Relaxed structures: NiAsSe

In NiAsSe, every Se atom was replaced by S or Te. Each began in the structure of NiAsSe, and the atoms and the lattice relaxed within its symmetry.

NiAsSe (Pmn21), relaxed in LDA (VASP):
{"group": "Pmn2_1", "cell": {"a": 3.609, "b": 4.744, "c": 5.718}, "sites": [["As", "2a", 0, 0.0332, 0.9944], ["Ni", "2a", 0, 0.2457, 0.3627], ["Se", "2a", 0, 0.4577, 0.7351]]}

NiAsSe (Pmn21), relaxed in TM (VASP):
{"group": "Pmn2_1", "cell": {"a": 3.624, "b": 4.792, "c": 5.771}, "sites": [["As", "2a", 0, 0.0353, 0.9932], ["Ni", "2a", 0, 0.2444, 0.3626], ["Se", "2a", 0, 0.454, 0.7365]]}

NiAsSe (Pmn21), relaxed in r2SCAN+rVV10 (our DFT code):
{"group": "Pmn2_1", "cell": {"a": 3.639, "b": 4.819, "c": 5.793}, "sites": [["As", "2a", 0, 0.0374, 0.9918], ["Ni", "2a", 0, 0.2427, 0.3628], ["Se", "2a", 0, 0.452, 0.7376]]}

NiAsSe (Pmn21), relaxed in HISS (our DFT code):
{"group": "Pmn2_1", "cell": {"a": 3.657, "b": 4.792, "c": 5.727}, "sites": [["As", "2a", 0, 0.0385, 0.9903], ["Ni", "2a", 0, 0.2439, 0.3632], ["Se", "2a", 0, 0.4474, 0.7387]]}

NiAsS (Pmn21), relaxed in TM (VASP):
{"group": "Pmn2_1", "cell": {"a": 3.521, "b": 4.658, "c": 5.608}, "sites": [["As", "2a", 0, 0.0443, 0.9875], ["Ni", "2a", 0, 0.2599, 0.3652], ["S", "2a", 0, 0.4469, 0.7395]]}

NiAsS (Pmn21), relaxed in HISS (our DFT code):
{"group": "Pmn2_1", "cell": {"a": 3.561, "b": 4.684, "c": 5.533}, "sites": [["As", "2a", 0, 0.0487, 0.9848], ["Ni", "2a", 0, 0.2578, 0.3663], ["S", "2a", 0, 0.4378, 0.7411]]}

NiAsTe (Pmn21), relaxed in PBEsol (our DFT code):
{"group": "Pmn2_1", "cell": {"a": 3.778, "b": 4.979, "c": 6.016}, "sites": [["As", "2a", 0, 0.0253, 0.0005], ["Ni", "2a", 0, 0.2255, 0.3602], ["Te", "2a", 0, 0.4634, 0.7315]]}

NiAsTe (Pmn21), relaxed in LDA (VASP):
{"group": "Pmn2_1", "cell": {"a": 3.75, "b": 4.954, "c": 5.977}, "sites": [["As", "2a", 0, 0.0248, 0.0012], ["Ni", "2a", 0, 0.2256, 0.3602], ["Te", "2a", 0, 0.4639, 0.7308]]}

NiAsTe (Pmn21), relaxed in TM (VASP):
{"group": "Pmn2_1", "cell": {"a": 3.767, "b": 4.972, "c": 6.014}, "sites": [["As", "2a", 0, 0.0265, 0.0001], ["Ni", "2a", 0, 0.2253, 0.3603], ["Te", "2a", 0, 0.4625, 0.7318]]}

NiAsTe (Pmn21), relaxed in r2SCAN+rVV10 (our DFT code):
{"group": "Pmn2_1", "cell": {"a": 3.793, "b": 5.015, "c": 6.054}, "sites": [["As", "2a", 0, 0.0282, 0.9985], ["Ni", "2a", 0, 0.2255, 0.3603], ["Te", "2a", 0, 0.4604, 0.7334]]}

NiAsTe (Pmn21), relaxed in HSE06 (our DFT code):
{"group": "Pmn2_1", "cell": {"a": 3.81, "b": 4.987, "c": 6.037}, "sites": [["As", "2a", 0, 0.028, 0.9978], ["Ni", "2a", 0, 0.2273, 0.3606], ["Te", "2a", 0, 0.4604, 0.7339]]}

NiAsTe (Pmn21), relaxed in HISS (our DFT code):
{"group": "Pmn2_1", "cell": {"a": 3.802, "b": 4.965, "c": 6.01}, "sites": [["As", "2a", 0, 0.0291, 0.9971], ["Ni", "2a", 0, 0.228, 0.3606], ["Te", "2a", 0, 0.4591, 0.7344]]}

NiAsTe (Pmn21), held on the lattice of NiAsSe, relaxed in r2SCAN (our DFT code):
{"group": "Pmn2_1", "cell": {"a": 3.656, "b": 4.834, "c": 5.812}, "sites": [["As", "2a", 0, 0.0279, 0.0006], ["Ni", "2a", 0, 0.2248, 0.3604], ["Te", "2a", 0, 0.4617, 0.7311]]}

NiAsTe (Pmn21), held on the lattice of NiAsSe, relaxed in PBEsol (our DFT code):
{"group": "Pmn2_1", "cell": {"a": 3.636, "b": 4.773, "c": 5.756}, "sites": [["As", "2a", 0, 0.0256, 0.0024], ["Ni", "2a", 0, 0.2241, 0.3605], ["Te", "2a", 0, 0.4647, 0.7293]]}

NiAsTe (Pmn21), held on the lattice of NiAsSe, relaxed in LDA (VASP):
{"group": "Pmn2_1", "cell": {"a": 3.61, "b": 4.744, "c": 5.718}, "sites": [["As", "2a", 0, 0.0252, 0.0031], ["Ni", "2a", 0, 0.2241, 0.3606], ["Te", "2a", 0, 0.4653, 0.7285]]}

NiAsTe (Pmn21), held on the lattice of NiAsSe, relaxed in TM (VASP):
{"group": "Pmn2_1", "cell": {"a": 3.623, "b": 4.793, "c": 5.768}, "sites": [["As", "2a", 0, 0.0264, 0.0022], ["Ni", "2a", 0, 0.225, 0.3603], ["Te", "2a", 0, 0.4632, 0.7296]]}

NiAsTe (Pmn21), held on the lattice of NiAsSe, relaxed in r2SCAN+rVV10 (our DFT code):
{"group": "Pmn2_1", "cell": {"a": 3.639, "b": 4.819, "c": 5.793}, "sites": [["As", "2a", 0, 0.028, 0.001], ["Ni", "2a", 0, 0.2246, 0.3605], ["Te", "2a", 0, 0.4619, 0.7307]]}

NiAsTe (Pmn21), held on the lattice of NiAsSe, relaxed in HISS (our DFT code):
{"group": "Pmn2_1", "cell": {"a": 3.656, "b": 4.793, "c": 5.727}, "sites": [["As", "2a", 0, 0.0277, 0.9994], ["Ni", "2a", 0, 0.2266, 0.3607], ["Te", "2a", 0, 0.4617, 0.7321]]}
